Relaxed structures: NaF3

In NaF3, one F atom in 24 (4-fold site) was replaced by O or Cl. All runs used one cell of 32 atoms, in which the atoms and the lattice relaxed.

NaF3 (R-3m), relaxed in r2SCAN (VASP):
{"group": "R-3m", "cell": {"a": 3.61, "c": 15.833}, "sites": [["F", "3b", 0, 0, 0.5], ["F", "6c", 0, 0, 0.3927], ["Na", "3a", 0, 0, 0]]}

NaF3 (R-3m), relaxed in PBEsol (VASP):
{"group": "R-3m", "cell": {"a": 3.702, "c": 15.661}, "sites": [["F", "3b", 0, 0, 0.5], ["F", "6c", 0, 0, 0.3916], ["Na", "3a", 0, 0, 0]]}

NaF3 (R-3m), relaxed in WC (SIESTA):
{"group": "R-3m", "cell": {"a": 3.788, "c": 15.441}, "sites": [["F", "3b", 0, 0, 0.5], ["F", "6c", 0, 0, 0.3893], ["Na", "3a", 0, 0, 0]]}

O substituting for F (4-fold site) in NaF3 (R-3m), 1 in 24, spin-polarized, relaxed in r2SCAN (VASP):
{"group": "R3m", "cell": {"a": 7.234, "c": 31.975}, "sites": [["F", "3a", 0, 0, 0.1889], ["F", "3a", 0, 0, 0.2592], ["F", "3a", 0, 0, 0.7003], ["F", "3a", 0, 0, 0.7547], ["F", "3a", 0, 0, 0.8064], ["F", "9b", 0.0045, 0.5023, 0.2496], ["F", "9b", 0.0087, 0.5044, 0.3031], ["F", "9b", 0.1676, 0.3353, 0.5299], ["F", "9b", 0.1685, 0.3371, 0.0271], ["F", "9b", 0.1729, 0.3458, 0.0819], ["F", "9b", 0.175, 0.35, 0.1338], ["Na", "3a", 0, 0, 0.5027], ["Na", "3a", 0, 0, 0.9978], ["Na", "9b", 0.1722, 0.3444, 0.8328], ["Na", "9b", 0.1738, 0.3477, 0.3379], ["O", "3a", 0, 0, 0.302]]}

O substituting for F (4-fold site) in NaF3 (R-3m), 1 in 24, spin-polarized, relaxed in PBEsol (VASP):
{"group": "R3m", "cell": {"a": 7.408, "c": 31.624}, "sites": [["F", "3a", 0, 0, 0.2406], ["F", "3a", 0, 0, 0.3111], ["F", "3a", 0, 0, 0.6929], ["F", "3a", 0, 0, 0.7454], ["F", "3a", 0, 0, 0.8002], ["F", "9b", 0.0002, 0.5001, 0.3039], ["F", "9b", 0.0046, 0.5023, 0.807], ["F", "9b", 0.0115, 0.5057, 0.7519], ["F", "9b", 0.0144, 0.5072, 0.6992], ["F", "9b", 0.1691, 0.3383, 0.5837], ["F", "9b", 0.1707, 0.3413, 0.5297], ["Na", "3a", 0, 0, 0.5028], ["Na", "3a", 0, 0, 0.9981], ["Na", "9b", 0.012, 0.506, 0.0001], ["Na", "9b", 0.0141, 0.507, 0.4951], ["O", "3a", 0, 0, 0.1972]]}

Cl substituting for F (4-fold site) in NaF3 (R-3m), 1 in 24, relaxed in r2SCAN (VASP):
{"group": "R3m", "cell": {"a": 7.318, "c": 32.152}, "sites": [["Cl", "3a", 0, 0, 0.7074], ["F", "3a", 0, 0, 0.1916], ["F", "3a", 0, 0, 0.243], ["F", "3a", 0, 0, 0.2968], ["F", "3a", 0, 0, 0.7591], ["F", "3a", 0, 0, 0.8251], ["F", "9b", 0.0048, 0.5024, 0.8015], ["F", "9b", 0.0104, 0.5052, 0.3061], ["F", "9b", 0.0276, 0.5138, 0.2507], ["F", "9b", 0.0383, 0.5192, 0.1998], ["F", "9b", 0.1694, 0.3387, 0.0816], ["F", "9b", 0.1731, 0.3463, 0.0286], ["Na", "3a", 0, 0, 0.0018], ["Na", "3a", 0, 0, 0.4918], ["Na", "9b", 0.0044, 0.5022, 0.5012], ["Na", "9b", 0.0211, 0.5106, 0.9916]]}

Cl substituting for F (4-fold site) in NaF3 (R-3m), 1 in 24, relaxed in PBEsol (VASP):
{"group": "R3m", "cell": {"a": 7.491, "c": 31.822}, "sites": [["Cl", "3a", 0, 0, 0.2943], ["F", "3a", 0, 0, 0.1762], ["F", "3a", 0, 0, 0.2415], ["F", "3a", 0, 0, 0.703], ["F", "3a", 0, 0, 0.7574], ["F", "3a", 0, 0, 0.8094], ["F", "9b", 0.0049, 0.5025, 0.2515], ["F", "9b", 0.0101, 0.505, 0.3053], ["F", "9b", 0.1675, 0.3351, 0.5315], ["F", "9b", 0.1736, 0.3472, 0.0267], ["F", "9b", 0.1787, 0.3574, 0.082], ["F", "9b", 0.1818, 0.3636, 0.134], ["Na", "3a", 0, 0, 0.5059], ["Na", "3a", 0, 0, 0.9984], ["Na", "9b", 0.1706, 0.3412, 0.8323], ["Na", "9b", 0.1784, 0.3567, 0.3413]]}

Cl substituting for F (4-fold site) in NaF3 (R-3m), 1 in 24, relaxed in WC (SIESTA):
{"group": "R3m", "cell": {"a": 7.653, "c": 31.333}, "sites": [["Cl", "3a", 0, 0, 0.706], ["F", "3a", 0, 0, 0.1894], ["F", "3a", 0, 0, 0.2427], ["F", "3a", 0, 0, 0.2982], ["F", "3a", 0, 0, 0.7619], ["F", "3a", 0, 0, 0.826], ["F", "9b", 0.0016, 0.5008, 0.8026], ["F", "9b", 0.0168, 0.5084, 0.3075], ["F", "9b", 0.0255, 0.5128, 0.2513], ["F", "9b", 0.0307, 0.5154, 0.1979], ["F", "9b", 0.1689, 0.3377, 0.0814], ["F", "9b", 0.171, 0.342, 0.0265], ["Na", "3a", 0, 0, 0.0024], ["Na", "3a", 0, 0, 0.4932], ["Na", "9b", 0.0081, 0.504, 0.5012], ["Na", "9b", 0.0218, 0.5109, 0.9917]]}
